Eu2Cd2As3 (C2/m)

The starting structure is Materials Project mp-1104962.

Method
VASP relaxed the atoms and the lattice in PBE+U, with PBE PAW potentials (As, Cd, Eu), a 520 eV cutoff, Gaussian smearing of 0.1 eV, U = 6 eV on Eu f and 6×6×6 k-points along the computed cell's own vectors. The spins are collinear and spin–orbit coupling is left out, so no moment has an orbital part. An atom's moment is the part within a sphere round it, so the atoms' moments needn't add up to the cell's. In a test, a search of spin orders like the one below ended with antiparallel spins for three in four known antiferromagnets, and with parallel ones for seven in eight ferromagnets.

Computing times, on virtual CPUs of a shared Intel Xeon server
Method | k-points | Work | Runs | Total CPU time
PBE+U (VASP) | 6×6×6 | 1 cell of 14 atoms, relaxed | 8 | 90 h
A total includes any relaxation, mostly from another method's geometry, and further runs for band edges, spin states, other properties or references, whose cells and meshes can differ.

The PBE+U formation energy is against the pure elements, each relaxed by the same method, and has no fitted corrections. In a test on known compounds, such values lay typically 0.05 eV per atom from measured enthalpies, and over 0.18 in one case of ten. It doesn't show whether the crystal is stable against other compounds.

Structure
The crystal is monoclinic, C2/m (No. 12), with a = 16.497 Å, b = 4.490 Å, c = 12.430 Å, β = 126.5°. These and the sites are of the conventional cell, and the computed one has 14 atoms.

Element | Site | Position | Spin moment in PBE+U (μB)
As | 4i | 0.0817, 0, 0.1178 | −0.04
As | 4i | 0.1603, 0, 0.8162 | −0.03
As | 4i | 0.3725, 0, 0.5285 | −0.03
Cd | 4i | 0.0468, 0, 0.3138 | −0.01
Cd | 4i | 0.4085, 0, 0.3412 | 0.00
Eu | 4i | 0.2682, 0, 0.6700 | 6.73
Eu | 4i | 0.3939, 0, 0.0477 | 6.74

Results
Property | Method and value
Net spin moment of the 14-atom cell | PBE+U gives 27.99 μB
Formation energy | PBE+U gives −0.762 eV/atom
Volume | PBE+U gives 26.43 Å³ per atom

In PBE+U the state given has parallel spins, and no gap or one of under 0.1 eV. Its spins started with sizes of 7 μB on Eu. The crystal was first relaxed from a start with parallel spins, and two other patterns of signs were then tried at that geometry. The first state is the one given. The nearest other had antiparallel spins that cancel, and lay within 1 meV per atom of Eu of it, above or below. So small a difference leaves the true order open. The relaxation kept the symmetry of the atoms and their starting spins. Any distortions of under 0.02 Å were then averaged out.